TaNb2Ru3 (Pmmm)

The starting structure is that of NbRu (P4/mmm), with 1/3 of the Nb replaced by Ta in one ordered arrangement.

r2SCAN: meta-GGA DFT (our DFT code), gave the structure
PBEsol: plane-wave DFT (our DFT code), relaxed for itself
MACE-MPA-0: machine-learned potential, relaxed for itself

Computing times, on virtual CPUs of a shared Intel Xeon (Granite Rapids) server
Method | k-points | One run
r2SCAN (our DFT code) | 13×12×5 | 3.9 min on 1 CPU
r2SCAN (VASP) | 13×12×5 | not given
PBEsol (our DFT code) | 13×12×5 | 2.7 min on 1 CPU
r2SCAN (our DFT code, second run) | 13×12×5 | 1.9 min on 1 CPU
MACE-MPA-0 | n/a | under 1 s on 1 CPU
One run is the wall time to compute the 6-atom cell from scratch, at fixed geometry with those k-points, plus any analysis of its bands, orbitals and charges, which differs between methods.

A machine-learned potential finds that this structure, once disturbed, distorts and gains at least 28 meV per atom. The density of states is a broadened average over interpolated bands, and can be 20% or more from the value at the Fermi level itself.

The crystal is orthorhombic (Pmmm). Its primitive cell in extended XYZ format, in Å:
6
Lattice="3.0449 0 0 0 3.3952 0 0 0 9.1467" pbc="T T T"
Nb 0 0 7.636
Nb 0 0 1.511
Ru 1.522 1.698 6.078
Ru 1.522 1.698 3.069
Ru 1.522 1.698 0
Ta 0 0 4.573

At 0 K, MACE-MPA-0 finds it unstable, with imaginary vibration in a supercell of 24 atoms (down to 124i cm⁻¹).

Method | Formation energy (eV/atom) | Volume per atom (Å³) | Bulk modulus (GPa) | Density of states at E_F (states/eV per atom)
r2SCAN | −0.273 | 15.76 | n/a | 1.07
PBEsol | −0.215 | 15.48 | n/a | 1.12
MACE-MPA-0 | −0.242 | 16.03 | 212 | n/a

It has no band gap in r2SCAN, and the states at the Fermi level are mainly Ru d and Nb d.